Relaxed structures: NbPd3

In NbPd3, a fraction x of the Pd atoms was replaced by Pt. Every composition used one cell of 8 atoms with 6 of these sites, and the atoms and the lattice relaxed.

NbPd3 (Fmmm), relaxed in rev-vdW-DF2 (VASP):
{"group": "Fmmm", "cell": {"a": 5.529, "b": 5.531, "c": 8.032}, "sites": [["Nb", "4a", 0, 0, 0], ["Pd", "4b", 0, 0, 0.5], ["Pd", "8f", 0.25, 0.25, 0.25]]}

NbPd3 (Fmmm), relaxed in BEEF-vdW (VASP):
{"group": "Fmmm", "cell": {"a": 5.587, "b": 5.587, "c": 8.128}, "sites": [["Nb", "4a", 0, 0, 0], ["Pd", "4b", 0, 0, 0.5], ["Pd", "8f", 0.25, 0.25, 0.25]]}

NbPd3 (Fmmm), relaxed in HISS (our DFT code):
{"group": "Fmmm", "cell": {"a": 5.486, "b": 5.491, "c": 7.985}, "sites": [["Nb", "4a", 0, 0, 0], ["Pd", "4b", 0, 0, 0.5], ["Pd", "8f", 0.25, 0.25, 0.25]]}

NbPd2Pt (I4/mmm), relaxed in r2SCAN (our DFT code):
{"group": "I4/mmm", "cell": {"a": 3.89, "c": 8.144}, "sites": [["Nb", "2a", 0, 0, 0], ["Pd", "4d", 0, 0.5, 0.25], ["Pt", "2b", 0, 0, 0.5]]}

NbPd2Pt (I4/mmm), relaxed in PBEsol (our DFT code):
{"group": "I4/mmm", "cell": {"a": 3.874, "c": 8.059}, "sites": [["Nb", "2a", 0, 0, 0], ["Pd", "4d", 0, 0.5, 0.25], ["Pt", "2b", 0, 0, 0.5]]}

NbPd2Pt (I4/mmm), relaxed in BEEF-vdW (VASP):
{"group": "I4/mmm", "cell": {"a": 3.935, "c": 8.243}, "sites": [["Nb", "2a", 0, 0, 0], ["Pd", "4d", 0, 0.5, 0.25], ["Pt", "2b", 0, 0, 0.5]]}

NbPd2Pt (started in I4/mmm), relaxed in HISS (our DFT code):
{"group": "Fmmm", "cell": {"a": 5.464, "b": 5.468, "c": 8.113}, "sites": [["Nb", "4a", 0, 0, 0], ["Pd", "8f", 0.25, 0.25, 0.25], ["Pt", "4b", 0, 0, 0.5]]}

Nb2Pd3Pt3 (C222), relaxed in PBEsol (our DFT code):
{"group": "C222", "cell": {"a": 5.499, "b": 8.033, "c": 5.498}, "sites": [["Nb", "4k", 0.25, 0.25, 0.753], ["Pd", "2b", 0, 0.5, 0], ["Pd", "2c", 0, 0.5, 0.5], ["Pd", "2d", 0, 0, 0.5], ["Pt", "2a", 0, 0, 0], ["Pt", "4k", 0.25, 0.25, 0.2544]]}

Nb2Pd3Pt3 (C222), relaxed in rev-vdW-DF2 (VASP):
{"group": "C222", "cell": {"a": 5.545, "b": 8.105, "c": 5.544}, "sites": [["Nb", "4k", 0.25, 0.25, 0.7533], ["Pd", "2b", 0, 0.5, 0], ["Pd", "2c", 0, 0.5, 0.5], ["Pd", "2d", 0, 0, 0.5], ["Pt", "2a", 0, 0, 0], ["Pt", "4k", 0.25, 0.25, 0.2548]]}

Nb2Pd3Pt3 (C222), relaxed in BEEF-vdW (VASP):
{"group": "C222", "cell": {"a": 5.586, "b": 8.2, "c": 5.586}, "sites": [["Nb", "4k", 0.25, 0.25, 0.7545], ["Pd", "2b", 0, 0.5, 0], ["Pd", "2c", 0, 0.5, 0.5], ["Pd", "2d", 0, 0, 0.5], ["Pt", "2a", 0, 0, 0], ["Pt", "4k", 0.25, 0.25, 0.255]]}

Nb2Pd3Pt3 (C222), relaxed in HISS (our DFT code):
{"group": "C222", "cell": {"a": 5.492, "b": 8.064, "c": 5.487}, "sites": [["Nb", "4k", 0.25, 0.25, 0.754], ["Pd", "2b", 0, 0.5, 0], ["Pd", "2c", 0, 0.5, 0.5], ["Pd", "2d", 0, 0, 0.5], ["Pt", "2a", 0, 0, 0], ["Pt", "4k", 0.25, 0.25, 0.2545]]}

Nb2Pd3Pt3 (C222), relaxed in HSE06 (our DFT code):
{"group": "C222", "cell": {"a": 5.505, "b": 8.081, "c": 5.502}, "sites": [["Nb", "4k", 0.25, 0.25, 0.7539], ["Pd", "2b", 0, 0.5, 0], ["Pd", "2c", 0, 0.5, 0.5], ["Pd", "2d", 0, 0, 0.5], ["Pt", "2a", 0, 0, 0], ["Pt", "4k", 0.25, 0.25, 0.2548]]}

Nb2PdPt5 (C222), relaxed in PBEsol (our DFT code):
{"group": "C222", "cell": {"a": 5.533, "b": 8.008, "c": 5.531}, "sites": [["Nb", "4k", 0.25, 0.25, 0.7473], ["Pd", "2b", 0, 0.5, 0], ["Pt", "2a", 0, 0, 0], ["Pt", "2c", 0, 0.5, 0.5], ["Pt", "2d", 0, 0, 0.5], ["Pt", "4k", 0.25, 0.25, 0.2455]]}

Nb2PdPt5 (C222), relaxed in BEEF-vdW (VASP):
{"group": "C222", "cell": {"a": 5.621, "b": 8.141, "c": 5.621}, "sites": [["Nb", "4k", 0.25, 0.25, 0.7463], ["Pd", "2b", 0, 0.5, 0], ["Pt", "2a", 0, 0, 0], ["Pt", "2c", 0, 0.5, 0.5], ["Pt", "2d", 0, 0, 0.5], ["Pt", "4k", 0.25, 0.25, 0.2451]]}

Nb2PdPt5 (C222), relaxed in HISS (our DFT code):
{"group": "C222", "cell": {"a": 5.531, "b": 7.999, "c": 5.526}, "sites": [["Nb", "4k", 0.25, 0.25, 0.7472], ["Pd", "2b", 0, 0.5, 0], ["Pt", "2a", 0, 0, 0], ["Pt", "2c", 0, 0.5, 0.5], ["Pt", "2d", 0, 0, 0.5], ["Pt", "4k", 0.25, 0.25, 0.2458]]}

NbPt3 (Fmmm), relaxed in r2SCAN (our DFT code):
{"group": "Fmmm", "cell": {"a": 5.568, "b": 5.572, "c": 8.064}, "sites": [["Nb", "4a", 0, 0, 0], ["Pt", "4b", 0, 0, 0.5], ["Pt", "8f", 0.25, 0.25, 0.25]]}

NbPt3 (Fmmm), relaxed in PBEsol (our DFT code):
{"group": "Fmmm", "cell": {"a": 5.537, "b": 5.541, "c": 8.02}, "sites": [["Nb", "4a", 0, 0, 0], ["Pt", "4b", 0, 0, 0.5], ["Pt", "8f", 0.25, 0.25, 0.25]]}

NbPt3 (Fmmm), relaxed in BEEF-vdW (VASP):
{"group": "Fmmm", "cell": {"a": 5.628, "b": 5.63, "c": 8.137}, "sites": [["Nb", "4a", 0, 0, 0], ["Pt", "4b", 0, 0, 0.5], ["Pt", "8f", 0.25, 0.25, 0.25]]}

NbPt3 (Fmmm), relaxed in HISS (our DFT code):
{"group": "Fmmm", "cell": {"a": 5.531, "b": 5.536, "c": 8.006}, "sites": [["Nb", "4a", 0, 0, 0], ["Pt", "4b", 0, 0, 0.5], ["Pt", "8f", 0.25, 0.25, 0.25]]}

NbPt3 (Fmmm), relaxed in HSE06 (our DFT code):
{"group": "Fmmm", "cell": {"a": 5.548, "b": 5.555, "c": 8.024}, "sites": [["Nb", "4a", 0, 0, 0], ["Pt", "4b", 0, 0, 0.5], ["Pt", "8f", 0.25, 0.25, 0.25]]}
